Relaxed structures: HfTaCN

In HfTaCN, every Hf atom was replaced by Ti, Zr or Mo. Each began in the structure of HfTaCN, and the atoms and the lattice relaxed within its symmetry.

HfTaCN (P4/mmm), relaxed in LDA (GPAW):
{"group": "P4/mmm", "cell": {"a": 3.134, "c": 4.461}, "sites": [["C", "1b", 0, 0, 0.5], ["Hf", "1a", 0, 0, 0], ["N", "1c", 0.5, 0.5, 0], ["Ta", "1d", 0.5, 0.5, 0.5]]}

TiTaCN (P4/mmm), relaxed in PBEsol (VASP):
{"group": "P4/mmm", "cell": {"a": 3.078, "c": 4.317}, "sites": [["C", "1b", 0, 0, 0.5], ["N", "1c", 0.5, 0.5, 0], ["Ta", "1d", 0.5, 0.5, 0.5], ["Ti", "1a", 0, 0, 0]]}

TiTaCN (P4/mmm), relaxed in LDA (GPAW):
{"group": "P4/mmm", "cell": {"a": 3.055, "c": 4.283}, "sites": [["C", "1b", 0, 0, 0.5], ["N", "1c", 0.5, 0.5, 0], ["Ta", "1d", 0.5, 0.5, 0.5], ["Ti", "1a", 0, 0, 0]]}

ZrTaCN (P4/mmm), relaxed in LDA (GPAW):
{"group": "P4/mmm", "cell": {"a": 3.147, "c": 4.481}, "sites": [["C", "1b", 0, 0, 0.5], ["N", "1c", 0.5, 0.5, 0], ["Ta", "1d", 0.5, 0.5, 0.5], ["Zr", "1a", 0, 0, 0]]}

MoTaCN (P4/mmm), unstable to distortion according to a learned potential, relaxed in PBEsol (VASP):
{"group": "P4/mmm", "cell": {"a": 3.109, "c": 4.317}, "sites": [["C", "1b", 0, 0, 0.5], ["Mo", "1a", 0, 0, 0], ["N", "1c", 0.5, 0.5, 0], ["Ta", "1d", 0.5, 0.5, 0.5]]}

MoTaCN (P4/mmm), unstable to distortion according to a learned potential, relaxed in LDA (GPAW):
{"group": "P4/mmm", "cell": {"a": 3.082, "c": 4.284}, "sites": [["C", "1b", 0, 0, 0.5], ["Mo", "1a", 0, 0, 0], ["N", "1c", 0.5, 0.5, 0], ["Ta", "1d", 0.5, 0.5, 0.5]]}

TiTaCN (P4/mmm), held on the lattice of HfTaCN, relaxed in PBEsol (VASP):
{"group": "P4/mmm", "cell": {"a": 3.153, "c": 4.492}, "sites": [["C", "1b", 0, 0, 0.5], ["N", "1c", 0.5, 0.5, 0], ["Ta", "1d", 0.5, 0.5, 0.5], ["Ti", "1a", 0, 0, 0]]}

TiTaCN (P4/mmm), held on the lattice of HfTaCN, relaxed in LDA (GPAW):
{"group": "P4/mmm", "cell": {"a": 3.134, "c": 4.461}, "sites": [["C", "1b", 0, 0, 0.5], ["N", "1c", 0.5, 0.5, 0], ["Ta", "1d", 0.5, 0.5, 0.5], ["Ti", "1a", 0, 0, 0]]}
